Relaxed structures: WTiO4

Films of WTiO4 with (100) faces were cut to different thicknesses. Each has the bulk's composition, and bare surfaces. The in-plane lattice was held at the bulk's, and all atoms relaxed.

WTiO4 (I-4m2), relaxed in PBE (GPAW):
{"group": "I-4m2", "cell": {"a": 3.933, "c": 8.706}, "sites": [["O", "4e", 0, 0, 0.2361], ["O", "4f", 0, 0.5, 0.507], ["Ti", "2d", 0, 0.5, 0.75], ["W", "2a", 0, 0, 0]]}

The (100) surface of WTiO4 (I-4m2), 3.9 Å film, relaxed in PBE (GPAW):
12
Lattice="3.9329 0 0 0 8.7095 0 0 0 14.9685" pbc="T T F"
O 1.966 6.283 6.042
O 0 4.462 6.319
O 0 8.518 6.398
O 1.966 2.497 6.612
Ti 0 6.45 6.592
W 1.966 4.45 6.821
W 0 0.095 8.147
Ti 1.966 2.096 8.377
O 0 6.852 8.356
O 1.966 0.107 8.65
O 1.966 4.163 8.571
O 0 1.928 8.927

The (100) surface of WTiO4 (I-4m2), 5.9 Å film, relaxed in PBE (GPAW):
18
Lattice="3.9329 0 0 0 8.7095 0 0 0 16.937" pbc="T T F"
O 0 4.606 5.487
W 1.966 4.33 5.795
O 1.966 6.28 6.109
O 1.966 2.662 6.439
Ti 0 6.332 6.628
O 0 8.237 6.682
W 0 0.087 8.469
O 1.966 0.179 8.469
O 0 2.029 8.469
Ti 1.966 2.633 8.469
O 1.966 4.348 8.469
O 0 6.393 8.469
Ti 0 6.332 10.309
O 0 8.237 10.255
O 1.966 2.662 10.498
O 1.966 6.28 10.828
W 1.966 4.33 11.142
O 0 4.606 11.45

The (100) surface of WTiO4 (I-4m2), 7.9 Å film, relaxed in PBE (GPAW):
24
Lattice="3.9329 0 0 0 8.7095 0 0 0 18.9055" pbc="T T F"
O 1.966 6.231 6.015
O 0 4.541 6.303
O 1.966 2.488 6.37
Ti 0 6.716 6.511
O 0 8.523 6.48
W 1.966 4.255 6.575
O 0 6.546 8.314
O 1.966 4.354 8.413
O 1.966 0.02 8.492
O 0 2.05 8.468
W 0 8.653 8.473
Ti 1.966 2.234 8.587
Ti 0 6.588 10.319
W 1.966 4.299 10.432
O 0 4.375 10.414
O 1.966 6.404 10.437
O 0 8.709 10.492
O 1.966 2.192 10.592
W 0 8.61 12.331
Ti 1.966 2.362 12.395
O 1.966 4.169 12.425
O 0 6.842 12.536
O 1.966 0.186 12.603
O 0 1.876 12.89
